Relaxed structures: HfNi5

In HfNi5, one Ni atom in 20 (6-fold site) was replaced by Cu or Pt. All runs used one cell of 24 atoms, in which the atoms and the lattice relaxed.

HfNi5 (F-43m), spin-polarized, relaxed in PBE (Quantum ESPRESSO):
{"group": "F-43m", "cell": {"a": 6.678}, "sites": [["Hf", "4b", 0, 0, 0.5], ["Ni", "4d", 0.25, 0.25, 0.75], ["Ni", "16e", 0.1241, 0.1241, 0.1241]]}

Pt substituting for Ni (6-fold site) in HfNi5 (F-43m), 1 in 20, spin-polarized, relaxed in PBE (Quantum ESPRESSO):
{"group": "R3m", "cell": {"a": 9.468, "c": 11.766}, "sites": [["Hf", "3a", 0, 0, 0.0023], ["Hf", "9b", 0.0023, 0.5011, 0.9991], ["Ni", "3a", 0, 0, 0.2498], ["Ni", "9b", 0.0015, 0.5008, 0.6246], ["Ni", "9b", 0.0844, 0.1688, 0.7979], ["Ni", "9b", 0.1668, 0.0834, 0.4519], ["Ni", "9b", 0.1709, 0.3419, 0.5819], ["Ni", "18c", 0.0837, 0.416, 0.7931], ["Pt", "3a", 0, 0, 0.6233]]}
